Relaxed structures: Si3N4

In Si3N4, every N atom was replaced by P, As or Sb. Each began in the structure of Si3N4, and the atoms and the lattice relaxed within its symmetry.

Si3N4 (Fd-3m), relaxed in PBEsol+D3(BJ) (VASP):
{"group": "Fd-3m", "origin": 2, "cell": {"a": 7.704}, "sites": [["N", "32e", 0.0073, 0.0073, 0.7427], ["Si", "8a", 0.125, 0.125, 0.125], ["Si", "16d", 0, 0, 0.5]]}

Si3N4 (Fd-3m), relaxed in MS1 (VASP):
{"group": "Fd-3m", "origin": 2, "cell": {"a": 7.743}, "sites": [["N", "32e", 0.0075, 0.0075, 0.7425], ["Si", "8a", 0.125, 0.125, 0.125], ["Si", "16d", 0, 0, 0.5]]}

Si3P4 (Fd-3m), relaxed in PBEsol+D3(BJ) (VASP):
{"group": "Fd-3m", "origin": 2, "cell": {"a": 9.723}, "sites": [["P", "32e", 0.009, 0.009, 0.741], ["Si", "8a", 0.125, 0.125, 0.125], ["Si", "16d", 0, 0, 0.5]]}

Si3P4 (Fd-3m), relaxed in MS1 (VASP):
{"group": "Fd-3m", "origin": 2, "cell": {"a": 9.825}, "sites": [["P", "32e", 0.0101, 0.0101, 0.7399], ["Si", "8a", 0.125, 0.125, 0.125], ["Si", "16d", 0, 0, 0.5]]}

Si3P4 (Fd-3m), relaxed in LDA (CP2K):
{"group": "Fd-3m", "origin": 2, "cell": {"a": 9.756}, "sites": [["P", "32e", 0.0093, 0.0093, 0.7407], ["Si", "8a", 0.125, 0.125, 0.125], ["Si", "16d", 0, 0, 0.5]]}

Si3As4 (Fd-3m), relaxed in PBEsol+D3(BJ) (VASP):
{"group": "Fd-3m", "origin": 2, "cell": {"a": 10.226}, "sites": [["As", "32e", 0.0089, 0.0089, 0.7411], ["Si", "8a", 0.125, 0.125, 0.125], ["Si", "16d", 0, 0, 0.5]]}

Si3As4 (Fd-3m), relaxed in MS1 (VASP):
{"group": "Fd-3m", "origin": 2, "cell": {"a": 10.331}, "sites": [["As", "32e", 0.0102, 0.0102, 0.7398], ["Si", "8a", 0.125, 0.125, 0.125], ["Si", "16d", 0, 0, 0.5]]}

Si3Sb4 (Fd-3m), unstable to distortion according to a learned potential, relaxed in PBEsol+D3(BJ) (VASP):
{"group": "Fd-3m", "origin": 2, "cell": {"a": 11.156}, "sites": [["Sb", "32e", 0.0074, 0.0074, 0.7426], ["Si", "8a", 0.125, 0.125, 0.125], ["Si", "16d", 0, 0, 0.5]]}

Si3Sb4 (Fd-3m), unstable to distortion according to a learned potential, relaxed in MS1 (VASP):
{"group": "Fd-3m", "origin": 2, "cell": {"a": 11.315}, "sites": [["Sb", "32e", 0.0082, 0.0082, 0.7418], ["Si", "8a", 0.125, 0.125, 0.125], ["Si", "16d", 0, 0, 0.5]]}

Si3Sb4 (Fd-3m), unstable to distortion according to a learned potential, relaxed in SCAN (VASP):
{"group": "Fd-3m", "origin": 2, "cell": {"a": 11.326}, "sites": [["Sb", "32e", 0.0077, 0.0077, 0.7423], ["Si", "8a", 0.125, 0.125, 0.125], ["Si", "16d", 0, 0, 0.5]]}

Si3Sb4 (Fd-3m), unstable to distortion according to a learned potential, relaxed in LDA (CP2K):
{"group": "Fd-3m", "origin": 2, "cell": {"a": 11.22}, "sites": [["Sb", "32e", 0.0076, 0.0076, 0.7424], ["Si", "8a", 0.125, 0.125, 0.125], ["Si", "16d", 0, 0, 0.5]]}
